Relaxed structures from a DFT study of interstitial Si in AlP (F-43m)

They can include metastable forms and reference structures, such as a clean host or a free molecule. Learned potentials proposed many of the starting structures, and made any amorphous part.

A periodic cell (Al64P64Si, charge +4), relaxed in r2SCAN:
129
Lattice="-10.9567 0 10.9567 0 10.9567 10.9567 -10.9567 10.9567 0" pbc="T T T"
Al -8.19 8.212 0.041
Al -5.468 8.212 2.742
Al -8.186 10.917 2.747
Al -5.571 2.827 2.825
Al -8.214 5.469 2.755
Al -10.864 8.114 2.845
Al -13.687 10.998 2.904
P -4.09 4.112 4.111
P -6.845 6.848 4.106
P -9.588 9.602 4.122
P -12.291 12.36 4.146
Al -8.216 2.75 5.474
Al -10.945 5.475 5.478
Al -5.491 5.473 5.478
Al -13.692 8.219 5.513
Al -8.214 8.196 5.484
Al -16.438 10.962 5.506
Al -10.953 10.951 5.52
Al -13.702 13.707 5.514
Al -8.22 13.7 5.482
P -4.094 6.844 6.842
P -6.857 9.613 6.84
P -9.59 12.341 6.848
P -12.313 15.071 6.846
P -6.846 4.103 6.851
P -9.595 6.849 6.852
P -12.329 9.591 6.86
P -15.062 12.322 6.853
Al -10.87 2.843 8.115
Al -5.575 8.128 8.126
Al -8.191 0.041 8.213
Al -13.696 5.518 8.214
Al -8.216 5.479 8.202
Al -16.435 8.233 8.226
Al -10.96 8.222 8.222
Al -0.006 8.209 8.204
Al -13.695 10.959 8.232
Al -8.257 10.953 8.212
Al -16.424 13.696 8.215
Al -10.966 13.691 8.226
Al -13.705 16.401 8.207
Al -8.221 16.437 8.219
P -9.593 4.119 9.602
P -6.857 6.842 9.607
P -12.331 6.862 9.588
P -15.064 9.589 9.587
P -9.599 9.592 9.588
P -4.113 9.595 9.589
P -17.786 12.326 9.59
P -12.328 12.328 9.587
P -6.885 12.359 9.553
P -15.063 15.06 9.591
P -9.591 15.069 9.577
P -12.298 17.77 9.556
Al -8.188 2.746 10.918
Al -8.253 8.216 10.949
Al -5.672 10.961 10.949
Al -13.691 19.011 10.917
Al -13.694 2.909 10.992
Al -16.441 5.511 10.96
Al -10.955 5.521 10.95
Al -13.696 8.233 10.958
Si -21.782 10.96 10.96
Al -16.412 10.956 10.957
Al -10.971 10.958 10.955
Al -2.809 10.957 10.956
Al -13.696 13.682 10.955
Al -8.256 13.701 10.959
Al -16.438 16.407 10.95
Al -10.956 16.397 10.963
P -15.063 6.855 12.32
P -9.59 6.854 12.332
P -17.785 9.588 12.327
P -12.328 9.591 12.323
P -6.881 9.565 12.347
P -20.555 12.298 12.299
P -15.065 12.329 12.326
P -9.598 12.325 12.321
P -4.11 12.321 12.316
P -17.819 15.061 12.331
P -12.331 15.056 12.323
P -6.855 15.071 12.3
P -15.073 17.795 12.345
P -9.59 17.793 12.315
P -12.27 20.609 12.261
P -12.295 4.148 12.356
Al -10.957 2.758 13.711
Al -13.703 5.514 13.706
Al -8.217 5.49 13.692
Al -10.966 8.229 13.686
Al -13.697 10.956 13.68
Al -8.252 10.963 13.697
Al -16.433 13.69 13.682
Al -10.961 13.69 13.689
Al -13.692 16.401 13.695
Al -16.446 19.169 13.704
P -12.314 6.85 15.065
P -15.065 9.593 15.057
P -9.591 9.585 15.062
P -17.82 12.339 15.053
P -12.333 12.327 15.052
P -6.854 12.305 15.069
P -20.531 15.07 15.06
P -15.083 15.069 15.06
P -9.594 15.06 15.062
P -17.807 17.81 15.066
P -12.356 17.798 15.073
P -15.07 20.528 15.077
Al -10.954 5.484 16.436
Al -13.706 8.207 16.399
Al -8.219 8.227 16.428
Al -16.442 10.952 16.401
Al -10.957 10.964 16.394
Al -13.696 13.7 16.395
Al -16.437 16.443 16.431
P -12.302 9.561 17.767
P -9.595 12.314 17.795
P -15.08 12.353 17.787
P -17.809 15.08 17.797
P -12.36 15.074 17.797
P -20.533 17.819 17.809
P -15.082 17.814 17.805
P -17.821 20.544 17.814
Al -13.699 10.923 19.005
Al -16.452 13.715 19.158
P -15.077 15.084 20.52
P -17.821 17.821 20.537
P -12.277 12.259 20.61
P -20.558 20.577 20.578

A periodic cell (Al64P64Si), relaxed in r2SCAN:
129
Lattice="-10.9567 0 10.9567 0 10.9567 10.9567 -10.9567 10.9567 0" pbc="T T T"
Al -8.212 5.476 2.737
Al -8.206 10.922 2.734
Al -10.944 13.65 2.713
P -4.091 4.1 4.101
P -6.827 6.847 4.122
P -9.579 9.555 4.104
P -12.315 12.287 4.087
Al -13.687 13.657 5.437
Al -5.475 5.428 5.47
Al -8.205 8.208 5.497
Al -10.948 10.93 5.473
Al -5.454 10.903 5.489
Al -16.433 10.959 5.481
Al -8.187 13.649 5.471
P -12.218 14.948 6.737
P -15.056 12.333 6.843
P -9.564 12.288 6.84
P -6.853 4.11 6.853
P -9.588 6.839 6.85
P -4.128 6.865 6.858
P -12.326 9.576 6.85
P -6.826 9.553 6.876
Al -1.799 6.169 7.28
Al -5.497 2.722 8.193
Al -8.238 5.471 8.233
Al -10.957 8.206 8.223
Al -8.204 10.931 8.219
Al -13.69 10.955 8.214
Al -10.916 13.66 8.209
Al -5.476 13.681 8.215
Al -5.493 8.202 8.331
Si -3.654 6.208 9.125
P -9.585 4.087 9.596
P -12.324 6.834 9.59
P -6.903 6.824 9.635
P -15.057 9.581 9.58
P -9.593 9.584 9.591
P -4.116 9.642 9.598
P -17.794 12.31 9.584
P -12.321 12.335 9.579
P -6.855 12.324 9.587
P -9.579 15.057 9.571
P -12.332 17.832 9.605
P -15.14 15.029 9.658
Al -10.96 21.865 10.939
Al -10.953 5.463 10.961
Al -13.69 8.209 10.955
Al -8.246 8.215 10.98
Al -2.845 8.207 10.975
Al -16.43 10.936 10.957
Al -10.959 10.958 10.956
Al -5.495 10.976 10.976
Al -19.179 13.659 10.96
Al -13.67 13.683 10.974
Al -8.217 13.69 10.958
Al -2.733 13.68 10.958
Al -16.516 16.414 11.041
Al -10.946 16.39 10.953
P -12.317 4.084 12.324
P -15.058 6.838 12.322
P -9.588 6.831 12.332
P -17.795 9.552 12.321
P -12.322 9.585 12.32
P -6.853 9.582 12.333
P -20.542 12.27 12.309
P -15.056 12.31 12.32
P -9.59 12.328 12.326
P -4.106 12.325 12.335
P -12.328 15.069 12.332
P -6.844 15.062 12.324
P -9.597 17.803 12.307
P -12.348 20.512 12.309
P -17.843 15.011 12.368
P -15.109 17.782 12.381
Al -13.676 5.47 13.674
Al -16.402 8.211 13.707
Al -10.946 8.21 13.676
Al -13.688 10.94 13.702
Al -8.218 10.955 13.697
Al -16.434 13.659 13.705
Al -10.952 13.694 13.697
Al -5.478 13.69 13.697
Al -19.166 16.419 13.691
Al -13.708 16.429 13.718
Al -16.455 19.173 13.726
Al -10.971 19.164 13.687
Al -13.694 21.889 13.685
P -12.276 6.806 15.023
P -20.478 14.99 15.005
P -15.014 9.544 15.093
P -9.583 9.583 15.063
P -17.78 12.269 15.071
P -12.322 12.33 15.055
P -6.848 12.328 15.068
P -15.071 15.045 15.066
P -9.585 15.07 15.065
P -17.808 17.79 15.069
P -12.326 17.796 15.069
P -15.066 20.541 15.074
Al -21.813 16.368 16.337
Al -10.938 10.984 16.422
Al -13.696 13.683 16.435
Al -8.216 13.694 16.432
Al -16.437 16.42 16.435
Al -10.96 16.428 16.441
Al -19.153 19.168 16.428
Al -13.699 19.163 16.438
Al -13.559 8.182 16.463
P -12.314 9.665 17.802
P -15.071 12.318 17.797
P -9.572 12.332 17.803
P -17.799 15.042 17.8
P -12.325 15.05 17.805
P -20.505 17.766 17.76
P -15.065 17.79 17.805
P -17.794 20.542 17.802
Al -10.972 8.193 19.056
Al -13.693 10.992 19.176
Al -10.953 13.683 19.177
Al -19.152 16.428 19.157
Al -13.694 16.421 19.175
Al -16.431 19.165 19.17
Al -19.172 21.901 19.169
P -15.062 15.05 20.544
P -17.798 17.793 20.539
P -20.559 20.51 20.501
P -12.314 12.318 20.553
Al -16.427 16.426 21.909
Al -19.178 19.168 21.885

A periodic cell (Al64P64Si, charge +1, atomic moments summing to 0.3 μB), relaxed in r2SCAN:
129
Lattice="-10.9567 0 10.9567 0 10.9567 10.9567 -10.9567 10.9567 0" pbc="T T T"
Al -10.927 13.653 2.737
Al -10.947 8.206 2.752
Al -8.207 10.925 2.752
P -3.968 3.968 3.969
P -6.843 6.853 4.112
P -9.569 9.557 4.13
P -12.304 12.287 4.101
Al -4.598 6.06 4.606
Al -10.944 10.933 5.485
Al -13.636 13.647 5.492
Al -8.216 13.688 5.481
Al -8.233 8.23 5.583
Si -6.441 6.256 6.437
P -4.11 6.86 6.847
P -12.336 9.587 6.85
P -15.064 12.333 6.841
P -9.594 12.327 6.848
P -12.309 15.057 6.839
P -6.908 4.091 6.906
P -9.631 6.826 6.884
P -6.855 9.649 6.858
Al -10.987 8.223 8.236
Al -5.577 8.232 8.239
Al -2.748 10.926 8.211
Al -13.697 10.957 8.221
Al -8.239 10.983 8.242
Al -16.402 13.693 8.236
Al -10.953 13.685 8.228
Al -5.478 13.687 8.218
Al -13.674 16.378 8.225
Al -8.21 16.424 8.213
Al -8.31 5.451 8.312
P -9.628 4.052 9.63
P -12.331 6.837 9.595
P -6.882 6.828 9.633
P -15.063 9.58 9.585
P -9.591 9.579 9.593
P -4.125 9.559 9.573
P -17.795 12.323 9.576
P -12.329 12.324 9.592
P -6.845 12.327 9.597
P -15.068 15.075 9.601
P -9.583 15.064 9.586
P -12.335 17.8 9.57
Al -10.948 5.471 10.95
Al -5.482 10.934 10.948
Al -2.735 13.653 10.93
Al -19.159 8.207 10.953
Al -13.687 8.216 10.951
Al -8.233 8.223 10.99
Al -2.749 8.206 10.951
Al -16.42 10.955 10.952
Al -10.956 10.953 10.959
Al -19.167 13.667 10.969
Al -13.686 13.694 10.962
Al -8.226 13.684 10.955
Al -16.443 16.435 10.987
Al -10.954 16.425 10.956
Al -10.949 21.885 10.954
P -12.256 4.033 12.258
P -15.037 6.813 12.323
P -9.594 6.837 12.334
P -17.786 9.573 12.327
P -12.326 9.585 12.327
P -6.848 9.587 12.339
P -20.524 12.282 12.327
P -15.063 12.333 12.323
P -9.591 12.325 12.331
P -4.097 12.287 12.307
P -17.81 15.053 12.331
P -12.328 15.071 12.33
P -6.837 15.056 12.31
P -15.063 17.803 12.332
P -9.568 17.8 12.337
P -12.318 20.514 12.321
Al -13.578 5.402 13.58
Al -5.49 13.646 13.638
Al -16.359 8.244 13.672
Al -10.95 8.216 13.69
Al -13.679 10.978 13.682
Al -8.22 10.957 13.699
Al -16.435 13.693 13.698
Al -10.96 13.694 13.689
Al -19.174 16.426 13.699
Al -13.7 16.432 13.703
Al -8.223 16.375 13.675
Al -16.437 19.166 13.702
Al -13.687 21.883 13.69
P -12.323 6.814 15.039
P -15.063 9.63 15.066
P -9.583 9.58 15.065
P -17.81 12.323 15.057
P -12.321 12.333 15.065
P -6.84 12.332 15.065
P -20.542 15.05 15.062
P -15.064 15.058 15.067
P -9.6 15.075 15.07
P -17.804 17.795 15.066
P -12.33 17.804 15.065
P -15.066 20.538 15.068
Al -13.667 8.247 16.365
Al -16.436 10.997 16.439
Al -10.948 10.956 16.423
Al -13.695 13.693 16.437
Al -8.236 13.69 16.404
Al -21.892 16.428 16.428
Al -16.434 16.426 16.436
Al -10.985 16.435 16.445
Al -19.168 19.165 16.432
Al -13.7 19.167 16.439
Al -16.432 21.907 16.433
P -12.322 9.575 17.79
P -15.054 12.324 17.812
P -9.574 12.321 17.799
P -17.801 15.054 17.804
P -12.328 15.053 17.812
P -20.538 17.797 17.803
P -15.064 17.795 17.806
P -17.798 20.537 17.8
Al -10.967 13.667 19.17
Al -13.697 16.426 19.177
Al -21.907 19.165 19.162
Al -16.43 19.165 19.171
Al -19.164 21.901 19.168
P -12.323 12.282 20.528
P -15.059 15.049 20.544
P -17.8 17.797 20.54
P -20.533 20.526 20.536
Al -16.426 16.427 21.894

A periodic cell (Al64P64Si, charge +3, atomic moments summing to 0.3 μB), relaxed in r2SCAN:
129
Lattice="-10.9567 0 10.9567 0 10.9567 10.9567 -10.9567 10.9567 0" pbc="T T T"
Al -8.186 8.214 0.03
Al -0.008 2.743 2.74
Al -8.213 5.476 2.749
Al -8.19 10.923 2.74
Al -5.569 2.806 2.822
Al -10.886 8.151 2.799
Al -13.706 10.969 2.893
P -4.097 4.112 4.11
P -6.843 6.852 4.105
P -9.587 9.602 4.114
P -12.307 12.347 4.135
Al -8.211 2.753 5.471
Al -10.948 5.476 5.478
Al -5.486 5.478 5.476
Al 0 5.478 5.478
Al -13.693 8.211 5.508
Al -8.215 8.205 5.479
Al -16.446 10.959 5.509
Al -10.956 10.95 5.507
Al -13.704 13.704 5.503
Al -8.222 13.694 5.48
P -6.842 4.109 6.849
P -4.095 6.847 6.843
P -9.591 6.851 6.846
P -6.854 9.607 6.843
P -9.592 12.335 6.847
P -12.319 15.068 6.847
P -12.329 9.588 6.855
P -15.062 12.323 6.851
Al -10.86 2.795 8.148
Al -5.561 8.138 8.148
Al -8.182 0.037 8.202
Al -13.686 5.498 8.212
Al -8.214 5.482 8.202
Al -16.428 8.223 8.223
Al -10.958 8.218 8.218
Al -13.695 10.957 8.226
Al -8.251 10.951 8.212
Al -16.422 13.7 8.212
Al -10.967 13.689 8.224
Al -13.702 16.411 8.21
Al -8.222 16.433 8.219
P -9.58 4.125 9.594
P -6.857 6.84 9.606
P -12.328 6.855 9.586
P -15.061 9.586 9.586
P -9.597 9.588 9.588
P -4.122 9.583 9.586
P -17.783 12.329 9.586
P -12.328 12.325 9.588
P -6.884 12.353 9.56
P -15.061 15.063 9.59
P -9.592 15.066 9.579
P -12.304 17.781 9.568
Al -8.189 2.749 10.916
Al -10.95 5.507 10.948
Si -21.781 10.958 10.942
Al -13.702 19.021 10.944
Al -13.69 2.873 10.976
Al -16.441 5.502 10.961
Al -13.692 8.225 10.956
Al -8.251 8.21 10.952
Al -16.411 10.958 10.954
Al -10.967 10.956 10.956
Al -5.661 10.959 10.961
Al -2.82 10.954 10.968
Al -13.693 13.686 10.955
Al -8.25 13.701 10.962
Al -16.442 16.405 10.953
Al -10.953 16.406 10.963
P -12.304 4.139 12.345
P -9.591 6.847 12.333
P -15.062 6.852 12.32
P -17.783 9.589 12.324
P -12.326 9.587 12.324
P -20.547 12.302 12.286
P -15.06 12.327 12.326
P -9.596 12.324 12.324
P -4.126 12.331 12.335
P -17.816 15.055 12.333
P -12.327 15.059 12.325
P -6.855 15.07 12.308
P -9.582 17.799 12.312
P -12.292 20.599 12.276
P -6.885 9.562 12.352
P -15.083 17.781 12.35
Al -13.703 5.503 13.703
Al -8.221 5.479 13.693
Al -16.422 8.213 13.698
Al -10.964 8.222 13.689
Al -13.691 10.956 13.684
Al -8.25 10.961 13.704
Al -16.428 13.688 13.686
Al -10.956 13.694 13.693
Al -13.691 16.405 13.701
Al -16.45 19.163 13.711
P -12.318 6.846 15.066
P -15.061 9.593 15.059
P -9.591 9.578 15.064
P -17.816 12.334 15.053
P -12.326 12.326 15.056
P -6.86 12.307 15.076
P -20.541 15.057 15.057
P -15.074 15.063 15.066
P -9.59 15.067 15.06
P -17.812 17.799 15.071
P -12.345 17.807 15.064
P -15.087 20.522 15.094
Al -13.701 8.21 16.407
Al -8.22 8.22 16.433
Al -16.44 10.951 16.408
Al -10.947 10.964 16.402
Al -13.685 13.7 16.41
Al -16.435 16.435 16.434
P -12.302 9.57 17.772
P -15.077 12.349 17.788
P -9.572 12.318 17.783
P -17.811 15.072 17.798
P -12.334 15.06 17.808
P -20.54 17.813 17.812
P -15.073 17.802 17.808
P -17.815 20.535 17.814
Al -13.69 10.937 19.032
Al -10.96 8.218 19.168
Al -16.448 13.71 19.162
P -15.077 15.082 20.524
P -17.815 17.814 20.536
P -12.271 12.279 20.59
P -20.533 20.582 20.561

A periodic cell (Al27P27Si), relaxed in r2SCAN:
55
Lattice="-8.2175 0 8.2175 0 8.2175 8.2175 -8.2175 8.2175 0" pbc="T T T"
Al -2.717 5.441 2.744
Al -8.281 5.524 2.841
P -6.612 6.843 3.944
P -4.085 4.07 4.112
P -9.553 9.583 4.145
Si -9.339 7.236 4.857
Al -7.512 8.65 5.125
Al -5.431 5.469 5.471
Al -2.739 8.203 5.492
Al -10.953 10.942 5.519
Al -5.486 10.928 5.513
Al -8.231 13.671 5.497
P -6.881 4.146 6.801
P -12.381 9.593 6.822
P -4.106 6.84 6.87
P -9.596 12.307 6.875
P -9.895 6.698 6.962
P -6.756 9.645 7.016
Al -5.514 2.766 8.18
Al -8.265 5.46 8.195
Al -11.044 8.255 8.225
Al -10.968 13.673 8.233
Al -8.222 16.402 8.23
Al -5.429 8.173 8.304
Al -2.744 10.872 8.299
Al -8.241 10.977 8.285
Al -5.515 13.646 8.271
P -12.268 6.794 9.546
P -9.564 4.053 9.611
P -6.904 6.831 9.569
P -15.028 9.561 9.553
P -9.629 9.584 9.59
P -12.363 12.318 9.586
P -9.591 15.034 9.581
P -4.063 9.499 9.72
P -6.889 12.328 9.682
Al -5.576 5.428 10.943
Al -13.552 8.224 10.855
Al -8.258 8.203 10.956
Al -16.373 10.895 10.955
Al -5.488 10.917 10.985
Al -10.982 10.954 10.967
Al -10.939 16.248 11.088
P -9.597 6.826 12.344
P -12.322 9.585 12.345
P -6.895 9.572 12.334
P -15.09 12.283 12.358
P -9.65 12.31 12.38
P -12.484 14.973 12.362
Al -5.553 8.184 13.709
Al -8.257 10.937 13.705
Al -11.174 13.553 13.753
P -9.593 9.562 15.095
P -15.084 15.022 15.098
P -12.398 12.204 15.174

A periodic cell (Al27P27Si, charge +1, atomic moments summing to 0.4 μB), relaxed in r2SCAN:
55
Lattice="-8.2175 0 8.2175 0 8.2175 8.2175 -8.2175 8.2175 0" pbc="T T T"
Al -0.011 0.015 0.016
Al -5.501 5.5 0.013
Al -0.099 2.717 2.737
Al -8.136 5.501 2.736
Al -2.771 5.495 2.75
Al -5.471 2.737 2.76
P -4.122 4.125 4.126
P -6.829 6.884 4.138
P -9.641 9.567 4.129
Al -8.146 2.717 5.515
Al -2.774 2.737 5.492
Al -5.472 5.497 5.501
Al -0.104 5.499 5.516
Al -8.225 8.236 5.473
Al -2.752 8.245 5.504
Al -5.61 10.93 5.522
Al -10.784 5.507 5.565
P -6.828 4.133 6.888
P -9.551 6.906 6.905
P -4.114 6.874 6.874
P -12.351 9.58 6.864
P -6.895 9.582 6.891
P -9.642 12.321 6.874
Al -8.232 5.463 8.234
Al -2.738 5.501 8.239
Al -10.984 8.234 8.239
Al -5.477 8.235 8.228
Al -2.758 10.946 8.219
Al -8.23 10.992 8.232
Al -13.705 10.946 8.251
P -9.633 4.132 9.58
P -12.346 6.872 9.595
P -6.913 6.906 9.561
P -15.094 9.61 9.613
P -9.565 9.581 9.573
P -4.113 9.579 9.606
P -6.819 12.32 9.593
P -12.321 12.351 9.628
P -9.564 15.059 9.605
Al -5.684 5.51 10.906
Al -10.845 10.926 10.945
Al -10.952 16.402 10.949
Al -13.709 8.243 10.962
Al -8.239 8.233 10.996
P -9.632 6.882 12.33
P -12.34 9.638 12.34
P -6.823 9.564 12.338
P -9.452 12.332 12.329
Si -12.341 12.5 12.326
P -12.335 15.02 12.343
P -15.231 12.327 12.357
Al -13.723 16.401 13.738
P -9.585 9.61 15.073
P -12.355 12.351 15.056
P -15.11 15.059 15.081

A periodic cell (Al27P27Si, charge +1, atomic moments summing to 0.3 μB), relaxed in r2SCAN:
55
Lattice="-8.2175 0 8.2175 0 8.2175 8.2175 -8.2175 8.2175 0" pbc="T T T"
Al -2.735 2.732 0.006
Al -5.459 5.466 0.006
Al -8.212 8.205 0.013
Al -8.217 5.474 2.742
Al -10.944 8.206 2.745
Al -8.196 10.942 2.759
P -4.03 4.119 4.077
P -6.862 6.866 4.091
P -9.566 9.568 4.108
Si -5.611 2.931 5.349
Al -10.951 5.467 5.497
Al -5.503 5.549 5.455
Al -8.207 8.211 5.494
Al -2.742 8.217 5.485
Al -10.881 10.935 5.486
Al -5.467 10.95 5.49
Al -8.202 13.675 5.488
P -4.107 6.846 6.849
P -6.884 4.12 6.926
P -9.574 6.837 6.855
P -12.313 9.556 6.857
P -6.839 9.583 6.853
P -9.578 12.327 6.862
Al -10.929 8.17 8.242
Al -5.471 8.217 8.214
Al -8.211 10.943 8.215
Al -10.954 13.69 8.218
Al -8.275 5.527 8.315
Al -13.687 10.937 8.288
P -9.57 4.083 9.604
P -12.317 6.836 9.599
P -6.818 6.849 9.606
P -15.064 9.569 9.604
P -9.578 9.589 9.594
P -4.092 9.574 9.584
P -12.311 12.327 9.594
P -6.86 12.339 9.575
P -9.588 15.058 9.588
Al -10.857 5.525 10.902
Al -8.252 8.154 10.923
Al -5.479 10.971 10.866
Al -13.677 8.213 10.963
Al -10.96 10.94 10.962
Al -13.686 13.674 10.971
P -6.836 9.54 12.339
P -12.322 9.583 12.336
P -15.054 12.318 12.338
P -9.602 12.338 12.314
P -12.303 15.042 12.324
P -9.568 6.849 12.355
Al -8.312 10.971 13.698
Al -13.672 16.329 13.719
P -9.592 9.574 15.084
P -12.314 12.32 15.077
P -15.067 15.042 15.09

A periodic cell (Al27P27Si, charge +1, atomic moments summing to 0.3 μB), relaxed in r2SCAN:
55
Lattice="-8.2175 0 8.2175 0 8.2175 8.2175 -8.2175 8.2175 0" pbc="T T T"
Al -2.801 2.768 0.052
Al -2.793 5.504 2.718
Al -5.541 8.206 2.746
Al -0.029 2.737 2.762
Al -8.222 5.482 2.757
Al -10.967 8.212 2.767
P -4.123 4.128 4.118
P -6.863 6.835 4.136
P -9.601 9.582 4.132
Al -2.755 2.74 5.479
Al -10.973 5.476 5.509
Al -5.497 5.469 5.491
Al -8.235 8.203 5.495
Al -5.535 10.966 5.517
Al -8.209 13.699 5.52
Al -8.138 2.879 5.614
Al -2.987 8.146 5.622
P -12.352 9.598 6.841
P -9.611 12.336 6.844
P -9.591 6.828 6.864
P -6.862 9.564 6.864
P -6.768 4.128 6.96
P -4.16 6.737 6.974
Al -8.239 5.463 8.233
Al -10.985 8.2 8.18
Al -5.484 8.22 8.241
Al -8.215 10.968 8.182
Al -5.501 13.7 8.232
Al -8.243 16.424 8.24
Al -13.637 10.93 8.309
Al -10.941 13.614 8.316
P -9.566 9.554 9.498
P -9.608 4.127 9.617
P -6.748 6.731 9.563
P -12.363 6.881 9.585
P -15.102 9.601 9.597
P -4.12 9.581 9.618
P -6.876 12.336 9.586
P -9.605 15.064 9.614
P -12.224 12.206 9.723
Al -8.117 8.137 10.707
Al -5.477 10.984 10.926
Al -13.629 13.611 11.008
Al -10.831 10.789 11.107
P -6.887 9.579 12.319
P -15.097 12.333 12.343
P -12.337 15.061 12.349
P -9.58 6.905 12.365
P -12.427 9.552 12.385
P -9.556 12.351 12.389
Si -9.285 9.227 12.624
Al -13.713 16.417 13.712
P -9.634 9.59 15.081
P -12.359 12.335 15.081
P -15.085 15.083 15.086

A periodic cell (Al27P27Si, charge +2), relaxed in r2SCAN:
55
Lattice="-8.2175 0 8.2175 0 8.2175 8.2175 -8.2175 8.2175 0" pbc="T T T"
P -4.047 4.031 4.02
P -9.65 9.635 4.04
P -6.844 6.826 4.115
Al -5.369 5.335 5.342
Al -8.339 8.306 5.362
Al -0.006 5.471 5.47
Al -10.963 10.944 5.498
P -6.86 4.119 6.83
P -9.582 6.828 6.845
Si -6.838 6.809 6.817
P -4.145 6.829 6.819
P -12.34 9.574 6.827
P -6.857 9.559 6.834
P -9.594 12.321 6.832
Al -10.98 8.221 8.223
Al -0.006 8.201 8.197
Al -13.687 10.931 8.222
Al -8.252 10.948 8.225
Al -10.963 13.659 8.224
Al -5.498 13.691 8.195
Al -8.337 5.358 8.312
Al -5.387 8.308 8.316
P -9.66 4.041 9.63
P -12.348 6.838 9.562
P -6.871 6.832 9.557
P -15.081 9.575 9.57
P -9.606 9.577 9.577
P -4.064 9.639 9.623
P -12.34 12.312 9.576
P -6.86 12.321 9.564
P -9.599 15.062 9.57
Al -10.965 5.504 10.936
Al -13.685 8.223 10.931
Al -16.413 10.948 10.942
Al -10.966 10.946 10.941
Al -5.525 10.945 10.935
Al -8.249 13.66 10.934
Al -10.968 16.394 10.941
Al -8.253 8.222 10.955
Al -13.69 13.664 10.953
P -9.593 6.837 12.321
P -12.333 9.582 12.302
P -6.856 9.574 12.311
P -15.079 12.319 12.316
P -9.602 12.316 12.311
P -12.338 15.065 12.311
Al -10.961 8.225 13.656
Al -5.497 8.2 13.687
Al -13.687 10.949 13.659
Al -8.251 10.93 13.658
Al -10.979 13.665 13.665
P -12.348 12.322 15.05
P -15.08 15.058 15.049
P -9.597 9.572 15.051
Al -10.97 10.949 16.382

A periodic cell (Al27P27Si, charge +4), relaxed in HSE06:
55
Lattice="-8.2175 0 8.2175 0 8.2175 8.2175 -8.2175 8.2175 0" pbc="T T T"
Al -5.511 2.806 2.819
Al -8.088 5.383 2.831
Al -10.892 8.261 2.9
P -4.027 4.099 4.111
P -6.806 6.881 4.114
P -9.493 9.621 4.137
Al -8.1 2.817 5.394
Al -5.514 5.384 5.398
Al -10.905 5.507 5.5
Al -8.187 8.206 5.508
Al -13.624 8.25 5.495
Al -10.908 10.935 5.497
P -4.07 6.845 6.843
P -6.82 9.621 6.812
P -9.503 12.302 6.819
P -6.812 4.102 6.881
P -9.542 6.852 6.854
P -12.257 9.578 6.857
Al -8.184 5.503 8.212
Si -16.255 8.22 8.225
Al -10.895 8.211 8.219
Al -5.614 8.22 8.206
Al -2.763 8.214 8.22
Al -13.619 10.94 8.182
Al -8.189 10.925 8.223
Al -10.9 13.535 8.176
Al -10.907 2.903 8.258
Al -13.623 5.489 8.259
P -9.468 15.121 9.526
P -9.5 4.137 9.618
P -6.816 6.829 9.607
P -12.255 6.851 9.584
P -15.026 9.56 9.565
P -9.544 9.579 9.58
P -4.068 9.583 9.582
P -12.289 12.319 9.601
P -6.808 12.318 9.555
Al -10.911 5.484 10.947
Al -13.618 8.174 10.945
Al -8.187 8.219 10.93
Al -10.901 10.931 10.926
Al -16.38 10.972 10.968
Al -13.641 13.705 10.954
P -9.511 6.822 12.3
P -12.3 9.614 12.308
P -6.812 9.553 12.328
P -14.998 12.346 12.323
P -9.594 12.327 12.326
P -12.288 15.062 12.337
Al -10.915 8.178 13.53
Al -13.653 10.971 13.688
Al -16.388 13.693 13.689
P -12.298 12.349 15.046
P -9.486 9.517 15.131
P -15.03 15.097 15.103

A periodic cell (Al27P27Si, charge +2), relaxed in HSE06:
55
Lattice="-8.2175 0 8.2175 0 8.2175 8.2175 -8.2175 8.2175 0" pbc="T T T"
Al -0.012 0.011 0.016
Al -2.733 2.73 0.02
Al -5.513 5.508 0.025
Al -2.732 0.012 2.736
Al -0.015 2.73 2.738
Al -8.22 5.507 2.735
Al -5.513 8.22 2.734
Al -5.483 2.758 2.762
Al -2.756 5.486 2.759
P -4.121 4.128 4.123
P -6.857 6.859 4.127
P -9.608 9.608 4.122
Al -5.508 0.015 5.512
Al -8.223 2.733 5.509
Al -2.759 2.758 5.486
Al -5.486 5.486 5.489
Al -0.018 5.508 5.516
Al -8.238 8.23 5.454
Al -2.73 8.221 5.516
Al -10.85 5.599 5.606
Al -5.618 10.83 5.626
P -6.861 4.129 6.863
P -9.542 6.928 6.923
P -4.125 6.861 6.861
P -6.941 9.527 6.941
P -12.339 9.607 6.855
P -9.608 12.341 6.853
Al -5.506 2.733 8.225
Al -8.231 5.458 8.233
Al -2.731 5.507 8.224
Al -11.008 8.234 8.23
Al -5.453 8.229 8.24
Al -8.235 11.009 8.236
P -6.922 6.926 9.547
P -9.534 9.537 9.536
P -9.599 4.127 9.603
P -12.336 6.859 9.605
P -15.079 9.6 9.598
P -4.121 9.605 9.609
P -12.326 12.332 9.627
P -6.852 12.34 9.611
P -9.594 15.081 9.597
Al -5.599 5.6 10.853
Al -10.851 10.851 10.855
Al -8.229 8.233 11.011
P -9.602 6.858 12.34
P -12.342 9.629 12.343
P -6.853 9.607 12.341
P -9.626 12.335 12.331
P -12.338 15.05 12.345
P -15.043 12.33 12.358
Si -12.354 12.309 12.361
P -12.353 12.334 15.05
P -9.595 9.6 15.083
P -15.081 15.083 15.086
